Relaxed structures: LaGeSi

In LaGeSi, a fraction x of the La atoms was replaced by Sc. Every composition used one cell of 12 atoms with 4 of these sites, and the atoms and the lattice relaxed.

LaGeSi (F222), relaxed in PBE (VASP):
{"group": "F222", "cell": {"a": 6.059, "b": 6.061, "c": 15.078}, "sites": [["Ge", "8h", 0.25, 0.25, 0.1628], ["La", "4b", 0, 0, 0.5], ["La", "4d", 0.25, 0.25, 0.75], ["Si", "8g", 0, 0, 0.0787]]}

ScGeSi (F222), relaxed in PBE (VASP):
{"group": "F222", "cell": {"a": 5.257, "b": 5.258, "c": 16.308}, "sites": [["Ge", "8h", 0.25, 0.25, 0.1681], ["Sc", "4b", 0, 0, 0.5], ["Sc", "4d", 0.25, 0.25, 0.75], ["Si", "8g", 0, 0, 0.0724]]}
